Relaxed structures: LuTaO4

The crystal structure of LuTaO4 was changed from C2/c to I41/a or P2/c. The composition was held, and the atoms and the lattice relaxed within each structure's symmetry.

LuTaO4 (C2/c), relaxed in LDA (GPAW):
{"group": "C2/c", "cell": {"a": 6.827, "b": 10.645, "c": 4.969, "beta": 131.11}, "sites": [["Lu", "4e", 0, 0.1312, 0.75], ["O", "8f", 0.1626, 0.2866, 0.1624], ["O", "8f", 0.2459, 0.4696, 0.7191], ["Ta", "4e", 0, 0.3965, 0.25]]}

LuTaO4 (C2/c), relaxed in optB88-vdW (SIESTA):
{"group": "C2/c", "cell": {"a": 6.975, "b": 10.913, "c": 5.063, "beta": 131.12}, "sites": [["Lu", "4e", 0, 0.1309, 0.75], ["O", "8f", 0.1618, 0.2882, 0.1616], ["O", "8f", 0.247, 0.4684, 0.7167], ["Ta", "4e", 0, 0.396, 0.25]]}

LuTaO4 (P2/c), relaxed in optB88-vdW (SIESTA):
{"group": "P2/c", "cell": {"a": 5.092, "b": 5.447, "c": 5.272, "beta": 96.09}, "sites": [["Lu", "2e", 0, 0.2337, 0.75], ["O", "4g", 0.2486, 0.0797, 0.0939], ["O", "4g", 0.2653, 0.4352, 0.4953], ["Ta", "2f", 0.5, 0.301, 0.25]]}
